Crystal record: Ta3NbS10 (Pm)

Ta3NbS10 was derived from Ta3NbO10 (Pm; itself made from Ta2O5 by substitution) by replacing O by S.

How was it computed?
We optimised the atoms and lattice with plane-wave PBE in VASP, keeping the symmetry.

Computing times, on virtual CPUs of a shared server
Method | k-points | One run
PBE (VASP) | 7×6×2 | 2.4 min on 8 CPUs
One run is the wall time to compute the 14-atom cell from scratch, at fixed geometry with those k-points, plus any analysis of its bands, orbitals and charges, which differs between methods.

A machine-learned potential finds that this structure, once disturbed, distorts and gains at least 73 meV per atom. The relaxed crystal lies within 0.1 Å of the higher symmetry Pmm2. In a test of crystals so near a higher symmetry, about one in twenty had stopped over 1 meV per atom short of its minimum. The density of states is a broadened average over interpolated bands, and can be 20% or more from the value at the Fermi level itself. The formation energy's elemental references include the S8 molecule.

Where are the atoms?
The crystal is monoclinic (Pm). Its primitive cell in fractional coordinates:
a, b, c = 4.859, 4.761, 15.026 Å; α, β, γ = 90°, 89.99°, 90°
S 0.7495 0.5 0.4149
S 0.7512 0.5 0.0944
S 0.2495 0 0.4131
S 0.2506 0 0.0705
S 0.7499 0 0.2546
S 0.2516 0.5 0.9063
S 0.2494 0.5 0.5855
S 0.7506 0 0.9302
S 0.7494 0 0.5851
S 0.2496 0 0.746
Nb 0.2493 0 0.578
Ta 0.7494 0 0.4214
Ta 0.7501 0 0.104
Ta 0.2499 0 0.8961

What does the calculation predict?
Property | PBE
Formation energy (eV/atom) | −0.625
Volume per atom (Å³) | 24.83
Density of states within 0.4 eV of E_F (states/eV per atom) | 0.45

It has no band gap in PBE, and the states at the Fermi level are mainly S p. Local-orbital LDA in the program SIESTA disagrees on the formation energy, giving −0.845 eV/atom. The machine-learned potential MACE-MPA-0 has no result, as it relaxes the crystal to another structure.